Orthorhombic Ti3MoCN3 from first principles

This crystal was derived from Ti3VCN3 (Pmm2; itself made from TiN by substitution) by replacing V by Mo.

r2SCAN: meta-GGA DFT (our DFT code), gave the structure
HSE06: hybrid DFT (our DFT code), at the r2SCAN geometry
PBEsol: plane-wave DFT (our DFT code), relaxed for itself
SevenNet-l3i5: machine-learned potential, relaxed for itself

Computing times, on virtual CPUs of a shared AMD EPYC server
Method | k-points | One run
r2SCAN (our DFT code) | 14×10×7 | 89 s on 1 CPU
PBEsol (our DFT code) | 14×10×7 | 64 s on 1 CPU
TM (VASP) | 14×10×7 | not given
LAK (VASP) | 14×10×7 | not given
HSE06 (our DFT code) | 11×8×6 | 75 s on 4 CPUs
SevenNet-l3i5 | n/a | under 1 s on 1 CPU
PBEsol+DMFT (w2dynamics) | 12×8×6 | not given
One run is the wall time to compute the 8-atom cell from scratch, at fixed geometry with those k-points, plus any analysis of its bands, orbitals and charges, which differs between methods. DMFT's k-points and times are for primitive cells, which can have fewer atoms, and one run covers its bands and all the iterations of its loop.

The formation energy's elemental references include diamond-cubic C. HSE06 tends to make a metal's bands too wide and its moments too large, so a GGA is often nearer to measurement. The density of states is a broadened average over interpolated bands, and can be 20% or more from the value at the Fermi level itself.

Orthorhombic, Pmm2 (No. 25), with a = 3.009 Å, b = 4.274 Å, c = 6.072 Å
C 1b (0, 1/2, 0.007)
N 1b (0, 1/2, 0.491), 1c (1/2, 0, 0.251), 1c (1/2, 0, 0.746)
Ti 1a (0, 0, 0.996), 1a (0, 0, 0.500), 1d (1/2, 1/2, 0.243)
Mo 1d (1/2, 1/2, 0.766)

At 0 K, PBEsol finds an imaginary vibration in a supercell of 192 atoms, which may only come from too few k-points.

Property | r2SCAN | HSE06 | PBEsol | SevenNet-l3i5
Formation energy (eV/atom) | −1.383 | n/a | −1.365 | −1.223
Volume per atom (Å³) | 9.76 | n/a | 9.55 | 9.96
Bulk modulus (GPa) | n/a | n/a | 307 | 276
Density of states at E_F (states/eV per atom) | 0.42 | 0.34 | 0.42 | n/a
Shear modulus (GPa) | n/a | n/a | 187 | 76
Debye temperature from elasticity (K) | n/a | n/a | 844 | 551
Highest phonon at Γ (cm⁻¹) | n/a | n/a | 685 | 655

It has no band gap in r2SCAN, and the states at the Fermi level are mainly Ti d and Mo d. It has none in HSE06 either. Dynamical mean-field theory (PBEsol+DMFT in w2dynamics; U = 3.7 eV and J = 0.53 eV on Mo d; U = 4.6 eV and J = 0.57 eV on Ti d; a static U of 6 eV on N p) describes the paramagnet at 600 K. Such results depend on U and J, and some true Mott insulators stay metals. The paramagnet is a Fermi liquid. It has a mass enhancement of 1.2 and no large unscreened d moment.